FeCo3Pd4Ni6 (Pm)

FeCo3Pd4Ni6 was built from Co2Pt2Ni3 (R-3m; itself made from Ni by substitution) by replacing 25% of the Co by Fe in an ordered pattern, then replacing Pt by Pd.

r2SCAN: meta-GGA DFT (our DFT code), gave the structure
PBEsol: plane-wave DFT (our DFT code), relaxed for itself
SevenNet-l3i5: machine-learned potential, relaxed for itself

Computing times, on virtual CPUs of a shared AMD EPYC server
Method | k-points | One run
r2SCAN (our DFT code) | 13×8×3 | 7.9 min on 6 CPUs
r2SCAN (VASP) | 13×8×3 | not given
PBEsol (our DFT code) | 13×8×3 | 93 s on 6 CPUs
v2-sregTM (VASP) | 13×8×3 | not given
r2SCAN+rVV10 (our DFT code) | 13×8×3 | 2.7 min on 6 CPUs
HSE06 (our DFT code) | 12×8×3 | 7.3 min on 16 CPUs
SevenNet-l3i5 | n/a | under 1 s on 1 CPU
One run is the wall time to compute the 14-atom cell from scratch, at fixed geometry with those k-points, plus any analysis of its bands, orbitals and charges, which differs between methods.

r2SCAN tends to overstate a metal's moments. Bulk FeCo3Pd4Ni6 was computed with parallel spins. At its relaxed geometry under PBEsol, the lower of two antiparallel starts ends within 15 meV per magnetic atom, so the true order is left open.

The crystal is monoclinic (Pm). Its primitive cell in extended XYZ format, in Å:
14
Lattice="2.2638 1.307 0 2.2392 -3.8784 0.0261 -0.7884 1.3656 -14.5816" pbc="T T T"
Fe 1.485 -2.572 -1.942
Co 1.484 0.043 -1.994
Co -0.029 0.05 -12.58
Co 2.228 -1.245 -12.586
Ni 1.45 -2.511 -14.55
Ni 1.45 0.102 -14.542
Ni -0.019 0.033 -6.342
Ni 2.23 -1.249 -6.32
Ni 1.473 -2.551 -8.23
Ni 1.487 0.039 -8.248
Pd 2.979 -2.547 -4.139
Pd 0.727 -1.259 -4.142
Pd 0.738 1.335 -10.426
Pd 0.726 -1.258 -10.415

Property | r2SCAN | PBEsol | SevenNet-l3i5
Formation energy (eV/atom) | 0.061 | 0.085 | 0.104
Spin moment per atom (μB) | 1.05 | 0.95 | n/a
Volume per atom (Å³) | 12.19 | 11.87 | 12.59
Bulk modulus (GPa) | n/a | n/a | 167

It has no band gap in r2SCAN, and the states at the Fermi level are mainly Ni d and Co d.

At 0 K, SevenNet-l3i5 finds no imaginary vibration at the zone centre. In r2SCAN it is unstable against its elements.